Relaxed structures: TiSnS3Te

Biaxial strain was applied to TiSnS3Te in the (0001) plane. Positive strain is tensile. Indices refer to the conventional cell of the ordered crystal (P3m1). The atoms and the rest of the lattice relaxed, so that the only stress is the imposed one.

TiSnS3Te (P3m1), relaxed in LDA (CP2K):
{"group": "P3m1", "cell": {"a": 3.574, "c": 11.85}, "sites": [["S", "1a", 0, 0, 0.9885], ["S", "1b", "1/3", "2/3", 0.2388], ["S", "1c", "2/3", "1/3", 0.7546], ["Sn", "1c", "2/3", "1/3", 0.1135], ["Te", "1a", 0, 0, 0.4989], ["Ti", "1b", "1/3", "2/3", 0.6557]]}

TiSnS3Te (P3m1), -0.5% biaxial strain in the (0001) plane, relaxed in PBE+D3(BJ) (VASP):
{"group": "P3m1", "cell": {"a": 3.588, "c": 11.997}, "sites": [["S", "1a", 0, 0, 0.9892], ["S", "1b", "1/3", "2/3", 0.2406], ["S", "1c", "2/3", "1/3", 0.7545], ["Sn", "1c", "2/3", "1/3", 0.1146], ["Te", "1a", 0, 0, 0.4971], ["Ti", "1b", "1/3", "2/3", 0.6541]]}

TiSnS3Te (P3m1), -0.5% biaxial strain in the (0001) plane, relaxed in LDA (CP2K):
{"group": "P3m1", "cell": {"a": 3.556, "c": 11.892}, "sites": [["S", "1a", 0, 0, 0.9883], ["S", "1b", "1/3", "2/3", 0.2386], ["S", "1c", "2/3", "1/3", 0.7552], ["Sn", "1c", "2/3", "1/3", 0.1133], ["Te", "1a", 0, 0, 0.4989], ["Ti", "1b", "1/3", "2/3", 0.6557]]}

TiSnS3Te (P3m1), +0.5% biaxial strain in the (0001) plane, relaxed in PBE+D3(BJ) (VASP):
{"group": "P3m1", "cell": {"a": 3.624, "c": 11.922}, "sites": [["S", "1a", 0, 0, 0.9897], ["S", "1b", "1/3", "2/3", 0.2406], ["S", "1c", "2/3", "1/3", 0.7533], ["Sn", "1c", "2/3", "1/3", 0.1148], ["Te", "1a", 0, 0, 0.4974], ["Ti", "1b", "1/3", "2/3", 0.6543]]}

TiSnS3Te (P3m1), +0.5% biaxial strain in the (0001) plane, relaxed in LDA (CP2K):
{"group": "P3m1", "cell": {"a": 3.592, "c": 11.806}, "sites": [["S", "1a", 0, 0, 0.9887], ["S", "1b", "1/3", "2/3", 0.239], ["S", "1c", "2/3", "1/3", 0.754], ["Sn", "1c", "2/3", "1/3", 0.1137], ["Te", "1a", 0, 0, 0.4989], ["Ti", "1b", "1/3", "2/3", 0.6558]]}

TiSnS3Te (P3m1), +1% biaxial strain in the (0001) plane, relaxed in PBE+D3(BJ) (VASP):
{"group": "P3m1", "cell": {"a": 3.642, "c": 11.885}, "sites": [["S", "1a", 0, 0, 0.9899], ["S", "1b", "1/3", "2/3", 0.2405], ["S", "1c", "2/3", "1/3", 0.7527], ["Sn", "1c", "2/3", "1/3", 0.1149], ["Te", "1a", 0, 0, 0.4976], ["Ti", "1b", "1/3", "2/3", 0.6545]]}

TiSnS3Te (P3m1), +1% biaxial strain in the (0001) plane, relaxed in LDA (CP2K):
{"group": "P3m1", "cell": {"a": 3.61, "c": 11.762}, "sites": [["S", "1a", 0, 0, 0.9889], ["S", "1b", "1/3", "2/3", 0.2392], ["S", "1c", "2/3", "1/3", 0.7534], ["Sn", "1c", "2/3", "1/3", 0.1139], ["Te", "1a", 0, 0, 0.4988], ["Ti", "1b", "1/3", "2/3", 0.6558]]}

TiSnS3Te (P3m1), +1% biaxial strain in the (0001) plane, other dimensions held, relaxed in PBE+D3(BJ) (VASP):
{"group": "P3m1", "cell": {"a": 3.642, "c": 11.959}, "sites": [["S", "1a", 0, 0, 0.9906], ["S", "1b", "1/3", "2/3", 0.2399], ["S", "1c", "2/3", "1/3", 0.7521], ["Sn", "1c", "2/3", "1/3", 0.1149], ["Te", "1a", 0, 0, 0.4982], ["Ti", "1b", "1/3", "2/3", 0.6544]]}

TiSnS3Te (P3m1), +1% biaxial strain in the (0001) plane, other dimensions held, relaxed in LDA (CP2K):
{"group": "P3m1", "cell": {"a": 3.61, "c": 11.853}, "sites": [["S", "1a", 0, 0, 0.9896], ["S", "1b", "1/3", "2/3", 0.2381], ["S", "1c", "2/3", "1/3", 0.7528], ["Sn", "1c", "2/3", "1/3", 0.1137], ["Te", "1a", 0, 0, 0.4999], ["Ti", "1b", "1/3", "2/3", 0.6559]]}
